Crystal record: SiMo4Ge7 (Pm)

The starting structure is that of MoGe2 (Pnma), with 1/8 of the Ge replaced by Si in one ordered arrangement.

PBEsol: plane-wave DFT (Quantum ESPRESSO), gave the structure
PET-OMAD-S: machine-learned potential, relaxed for itself
r2SCAN: meta-GGA DFT (VASP), relaxed for itself
PBE: plane-wave DFT (VASP), relaxed for itself

Computing times, on virtual CPUs of a shared server
Method | k-points | One run
PBEsol (Quantum ESPRESSO) | 5×9×4 | 2.3 min on 16 CPUs
PBE (VASP) | 5×9×4 | not given
r2SCAN (VASP) | 5×9×4 | not given
PET-OMAD-S | n/a | under 1 s on 1 CPU
One run is the wall time to compute the 12-atom cell from scratch, at fixed geometry with those k-points, plus any analysis of its bands, orbitals and charges, which differs between methods.

The density of states is a broadened average over interpolated bands, and can be 20% or more from the value at the Fermi level itself. The k-mesh alone can make changes of about 3% in the density of states, so its trend here is hardly resolved.

The crystal is monoclinic (Pm). Its primitive cell in POSCAR format:
SiMo4Ge7
1.0
6.2789 0 0
0 3.4213 0
-0.0119 0 8.5123
Si Ge Mo
1 7 4
Direct
0.1374 0.5 0.0401
0.9374 0 0.367
0.0605 0.5 0.6331
0.4331 0 0.1296
0.5635 0.5 0.8703
0.6352 0.5 0.4584
0.3631 0 0.5409
0.8711 0 0.9609
0.2483 0 0.8313
0.7533 0.5 0.1703
0.7484 0 0.6722
0.2489 0.5 0.3259

At 0 K, PET-OMAD-S finds no imaginary vibration in a supercell of 24 atoms.

Property | PBEsol | PET-OMAD-S | r2SCAN | PBE
Formation energy (eV/atom) | −0.288 | −0.293 | −0.181 | −0.200
Volume per atom (Å³) | 15.24 | 15.24 | 15.54 | 15.86
Bulk modulus (GPa) | n/a | 170 | n/a | n/a
Density of states within 0.4 eV of E_F (states/eV per atom) | 0.14 | n/a | 0.12 | 0.15

It has no band gap in PBEsol, and the states at the Fermi level are mainly Mo d.